Relaxed structures: BaO6Br2

One point defect at a time was put into BaO6Br2: O vacancy (site 2 of 3); Br vacancy. The perfect cell has 36 atoms. Its lattice was held, and the atoms relaxed.

BaO6Br2 (C2/c), relaxed in HSE06:
{"group": "C2/c", "cell": {"a": 12.25, "b": 8.351, "c": 8.436, "beta": 128.28}, "sites": [["Ba", "4e", 0, 0.1578, 0.25], ["Br", "8f", 0.1921, 0.4827, 0.6954], ["O", "8f", 0.1049, 0.3503, 0.0957], ["O", "8f", 0.1433, 0.0377, 0.6442], ["O", "8f", 0.19, 0.3992, 0.516]]}

A neutral O vacancy (site 2 of 3) in BaO6Br2 (C2/c), 36-atom cell, relaxed in HSE06:
35
Lattice="0 8.3512 0 -5.3144 0 6.5512 6.935 0 6.715" pbc="T T T"
Br 1.294 4.035 1.293
Ba -1.347 6.973 1.702
O 2.833 1.188 2.775
O 1.069 7.483 3.096
O -0.421 5 3.427
O -1.876 2.904 3.899
O -1.721 8.026 4.226
O 4.429 3.881 4.342
Br -1.349 4.292 4.596
Br 4.879 0.156 4.784
Ba 2.112 5.578 4.911
Br -0.539 0.148 5.282
O -0.196 3.834 5.675
O 6.043 8.167 5.929
O 6.172 2.937 6.041
O 0.005 7.111 5.958
O -1.468 0.853 6.451
O 4.702 5.005 6.615
O -3.119 3.268 6.691
O 3.027 7.52 6.737
O -4.536 5.421 7.139
O 1.544 1.24 7.285
O 1.771 4.532 7.564
Br 2.114 8.199 7.929
Ba -0.565 2.791 8.314
Br 2.933 4.052 8.623
Br -3.07 8.134 8.566
O -2.845 4.496 8.903
O 3.297 0.319 8.984
O 3.485 5.429 9.324
O 2.017 3.341 9.803
O 0.507 0.812 10.146
O -0.887 7.051 10.757
Ba 2.96 1.376 11.511
Br 0.29 4.34 11.957

A neutral O vacancy (site 2 of 3) in BaO6Br2 (C2/c), 36-atom cell, relaxed in PBEsol:
35
Lattice="0 8.0869 0 -5.3445 0 6.5027 6.8284 0 6.5474" pbc="T T T"
Ba -1.368 6.833 1.669
O 2.907 1.137 2.843
O 0.979 7.27 3.119
O -0.399 4.809 3.278
O -1.948 2.723 3.762
O -1.809 7.652 4.224
O 4.315 3.641 4.273
Br -1.369 4.12 4.465
Ba 2.046 5.34 4.833
Br -0.618 0.101 5.277
Br 5.496 4.188 5.327
O -0.204 3.615 5.552
O 5.967 7.853 5.742
O 6.14 2.804 5.996
O -0.012 6.805 5.972
O -1.593 0.789 6.464
O -3.099 3.216 6.535
O 2.999 7.32 6.525
O 4.546 4.835 6.55
O -4.585 5.391 6.986
O 1.42 1.292 7.056
O 1.639 4.483 7.466
Br -4.051 3.979 7.694
Br 2.039 7.988 7.727
Ba -0.631 2.765 8.187
Br 2.811 3.957 8.535
Br -3.141 7.877 8.533
O 3.23 0.433 8.786
O -2.867 4.45 8.778
O 3.414 5.341 9.242
O 1.848 3.273 9.733
O 0.454 0.755 9.875
O -1.023 6.726 10.51
Br -0.558 0.128 11.069
Ba 2.81 1.261 11.337

A neutral O vacancy (site 2 of 3) in BaO6Br2 (C2/c), 36-atom cell, relaxed in r2SCAN:
35
Lattice="0 8.0152 0 -5.4369 0 6.6164 6.9016 0 6.625" pbc="T T T"
Ba -1.378 6.782 1.706
O 2.815 1.235 2.756
O 0.997 7.221 3.141
O -0.423 4.748 3.359
O -1.975 2.698 3.876
O 4.386 3.61 4.325
O -1.816 7.579 4.3
Br -1.385 4.091 4.552
Ba 2.068 5.272 4.901
Br -0.635 0.11 5.346
Br 5.553 4.141 5.388
O -0.233 3.588 5.638
O 6.016 7.75 5.788
O 6.187 2.751 6.03
O -0.019 6.749 6.024
O -1.594 0.78 6.534
O 4.61 4.769 6.608
O -3.172 3.195 6.667
O 3.018 7.263 6.651
O 1.443 1.28 7.207
O -4.687 5.306 7.151
O 1.665 4.439 7.586
Br -4.108 3.919 7.845
Br 2.061 7.905 7.853
Ba -0.66 2.767 8.306
Br -3.261 7.836 8.634
Br 2.823 3.904 8.652
O 3.233 0.414 8.923
O -2.934 4.431 8.905
O 3.439 5.282 9.336
O 1.87 3.246 9.855
O 0.391 0.745 10.049
O -1.105 6.696 10.691
Br -0.59 0.138 11.256
Ba 2.829 1.224 11.512

A neutral O vacancy (site 2 of 3) in BaO6Br2 (C2/c), 36-atom cell, relaxed in r2SCAN+rVV10 (doubtful: it relaxed to a cell whose proportions differ from the given one's by over 8%):
35
Lattice="0 7.6264 0 -5.5116 0 6.5876 6.8947 0 6.5109" pbc="T T T"
Ba -1.387 6.565 1.7
Br 2.099 7.541 2.004
O 2.731 1.355 2.7
O 0.949 6.939 3.162
O -0.42 4.464 3.252
O -2.037 2.474 3.798
O 4.378 3.29 4.332
O -1.861 7.08 4.341
Br -1.395 3.854 4.459
Ba 2.048 4.911 4.845
Br -0.687 0.071 5.359
Br 5.532 3.892 5.373
O -0.247 3.301 5.529
O 6.221 2.528 6.025
O -0.012 6.346 6.036
O -3.197 3.097 6.547
O 3.025 6.955 6.504
O -1.658 0.705 6.557
O 4.572 4.494 6.592
O 1.386 1.304 7.065
O -4.79 5.138 7.065
O 1.62 4.336 7.564
Br -4.134 3.775 7.75
Br 2.045 7.556 7.709
Ba -0.706 2.749 8.226
Br 2.765 3.744 8.618
O 3.2 0.507 8.773
O -2.965 4.368 8.773
O 3.433 5.105 9.292
O 1.795 3.132 9.831
O 0.315 0.663 9.855
O -1.244 6.278 10.496
Br -0.671 0.085 11.07
Ba 2.765 1.046 11.406
O 0.495 7.234 12.188

A neutral Br vacancy in BaO6Br2 (C2/c), 36-atom cell, spin-polarized, relaxed in HSE06:
35
Lattice="0 8.3512 0 -5.3144 0 6.5512 6.935 0 6.715" pbc="T T T"
Br 1.274 4.04 1.319
O 2.432 4.508 2.404
O 2.612 1.314 2.705
O 1.169 7.554 3.193
O -0.459 5.041 3.424
O -1.924 2.953 3.937
O 4.142 7.199 4.043
O 4.434 3.953 4.306
O -1.765 8.125 4.266
Br -1.373 4.344 4.606
Br 4.739 0.231 4.688
Ba 2.108 5.595 5.054
Br -0.532 0.132 5.308
O -0.207 3.874 5.679
O -0.065 7.04 5.909
O 6.116 2.971 6.045
O -1.321 0.869 6.553
O 4.68 5.079 6.567
O -3.106 3.331 6.706
O 3.121 7.677 6.891
O -4.57 5.43 7.187
O -4.325 0.326 7.466
O 1.866 4.268 7.488
O 2.544 0.083 7.811
Ba -0.613 2.932 8.313
Ba 5.563 7.07 8.332
Br -3.194 8.251 8.587
Br 2.992 3.973 8.663
O 3.391 0.463 8.752
O 3.434 5.42 9.276
O 2.01 3.312 9.82
O 0.313 0.926 10.039
Ba 2.872 1.324 11.538
Br 0.29 4.381 11.942
O 0.624 8.086 12.263

A neutral Br vacancy in BaO6Br2 (C2/c), 36-atom cell, spin-polarized, relaxed in PBEsol:
35
Lattice="0 8.0869 0 -5.3445 0 6.5027 6.8284 0 6.5474" pbc="T T T"
O 0.921 0.418 0.925
Br 2.067 8.029 2.05
O 2.614 1.363 2.726
O 1.073 7.353 3.228
O -0.408 4.845 3.291
O -1.983 2.78 3.799
O 4.319 3.727 4.24
O -1.86 7.767 4.21
Br 4.681 0.198 4.522
Br -1.363 4.163 4.49
Ba 2.056 5.364 4.948
Br -0.628 0.057 5.289
Br 5.501 4.208 5.33
O -0.186 3.616 5.555
O -0.144 6.68 5.892
O 6.062 2.793 6
O -1.47 0.787 6.542
O -3.082 3.254 6.542
O 4.528 4.888 6.52
O 3.072 7.47 6.645
O -4.648 5.336 7.03
O 1.736 4.209 7.397
O 2.46 0.181 7.548
Br -4.057 3.945 7.726
Ba -0.664 2.888 8.189
Ba 5.453 6.907 8.152
O 3.302 0.61 8.499
Br 2.88 3.894 8.589
O -2.887 4.475 8.809
O 3.374 5.355 9.197
O 0.277 0.879 9.817
O 1.851 3.276 9.772
O -1.303 6.902 10.35
Ba 2.742 1.235 11.339
O 0.54 7.727 12.054

A neutral Br vacancy in BaO6Br2 (C2/c), 36-atom cell, spin-polarized, relaxed in r2SCAN:
35
Lattice="0 8.0152 0 -5.4369 0 6.6164 6.9016 0 6.625" pbc="T T T"
O 0.94 0.422 0.943
Br 2.076 7.946 2.058
O 2.649 1.34 2.714
O 1.094 7.302 3.244
O -0.448 4.798 3.371
O -2.009 2.752 3.907
O 4.093 6.836 3.934
O 4.385 3.692 4.288
O -1.862 7.683 4.291
Br 4.741 0.203 4.573
Br -1.393 4.138 4.572
Ba 2.068 5.303 5.018
Br -0.653 0.085 5.366
Br 5.552 4.183 5.374
O -0.227 3.602 5.64
O 6.131 2.777 6.023
O -0.135 6.66 5.972
O -1.515 0.787 6.604
O 4.589 4.835 6.57
O -3.161 3.248 6.675
O 3.06 7.417 6.774
O -4.725 5.3 7.195
O 1.769 4.129 7.494
O 2.437 0.147 7.707
Br -4.127 3.912 7.864
Ba -0.689 2.879 8.307
Ba 5.493 6.87 8.259
O 3.282 0.587 8.655
Br 2.894 3.835 8.694
O -2.97 4.438 8.949
O 3.384 5.3 9.266
O 1.872 3.25 9.881
O 0.242 0.843 9.974
Ba 2.753 1.197 11.504
O 0.486 7.667 12.231

A neutral Br vacancy in BaO6Br2 (C2/c), 36-atom cell, spin-polarized, relaxed in r2SCAN+rVV10 (doubtful: it relaxed to a cell whose proportions differ from the given one's by over 8%):
35
Lattice="0 7.6264 0 -5.5116 0 6.5876 6.8947 0 6.5109" pbc="T T T"
O 0.915 0.534 0.976
Br 2.042 7.607 2.074
O 2.677 1.368 2.723
O -0.432 4.513 3.266
O 1.043 7.012 3.272
O -2.059 2.518 3.8
O 4.365 3.402 4.271
O -1.905 7.171 4.334
Br -1.379 3.871 4.474
Ba 2.053 4.963 4.936
Br 5.523 3.954 5.341
Br -0.715 0.006 5.413
O -0.216 3.258 5.506
O 6.157 2.567 5.984
O -0.165 6.2 6.017
O -3.187 3.144 6.544
O 4.544 4.567 6.544
O -1.608 0.683 6.643
O 3.025 7.115 6.613
O -4.827 5.135 7.082
O 1.707 4.017 7.459
O 2.369 0.194 7.551
Br -4.167 3.767 7.742
Ba 5.463 6.654 8.142
Ba -0.731 2.846 8.216
O 3.199 0.688 8.489
Br 2.834 3.709 8.657
O -3.02 4.359 8.806
O 3.356 5.172 9.213
O 0.211 0.758 9.792
O 1.805 3.171 9.86
O -1.451 6.434 10.377
Br -0.753 0.17 11.012
Ba 2.688 1.035 11.354
O 0.404 7.185 12.05
